Monoclinic Ca2Pd6Ga from first principles

The starting structure is a calculated one from the Alexandria database (agm005752938).

r2SCAN: meta-GGA DFT, gave the structure
HSE06: hybrid DFT, relaxed for itself
PBEsol: plane-wave DFT, relaxed for itself
PET-OMAD-S: machine-learned potential, relaxed for itself

Computing times, on virtual CPUs of a shared AMD EPYC server
Method | k-points | One run
r2SCAN | 7×7×6 | 1.9 min on 1 CPU
PBEsol | 7×7×6 | 61 s on 1 CPU
r2SCAN+rVV10 | 7×7×6 | 74 s on 1 CPU
HSE06 | 7×7×6 | 66 s on 8 CPUs
HISS | 7×7×6 | 69 s on 8 CPUs
PET-OMAD-S | n/a | under 1 s on 1 CPU
One run is the wall time to compute the 9-atom cell from scratch, at fixed geometry with those k-points, plus any analysis of its bands, orbitals and charges, which differs between methods.

HSE06 tends to make a metal's bands too wide and its moments too large, so a GGA is often nearer to measurement. The density of states is a broadened average over interpolated bands, and can be 20% or more from the value at the Fermi level itself.

Monoclinic, C2/m (No. 12), with a = 9.708 Å, b = 5.663 Å, c = 6.106 Å, β = 104.6°
Ca 4i (0.358, 0, 0.159)
Ga 2a (0, 0, 0)
Pd 4i (0.119, 0, 0.689), 8j (0.135, 0.257, 0.315)

At 0 K, PBEsol finds no imaginary vibration at the zone centre.

Property | Method and value
Formation energy (eV/atom) | r2SCAN gives −0.674, HSE06 gives −0.782, PBEsol gives −0.619, PET-OMAD-S gives −0.624
Volume per atom (Å³) | r2SCAN gives 18.04, HSE06 gives 18.25, PBEsol gives 17.63, PET-OMAD-S gives 17.61
Bulk modulus (GPa) | r2SCAN gives 109, PBEsol gives 115, PET-OMAD-S gives 111
Density of states within 0.4 eV of E_F (states/eV per atom) | r2SCAN gives 0.35, HSE06 gives 0.25, PBEsol gives 0.40
Shear modulus (GPa) | r2SCAN gives 35, PBEsol gives 37, PET-OMAD-S gives 36
Debye temperature from elasticity (K) | r2SCAN gives 268, PBEsol gives 273, PET-OMAD-S gives 270

It has no band gap in r2SCAN. It has none in HSE06 or HISS either.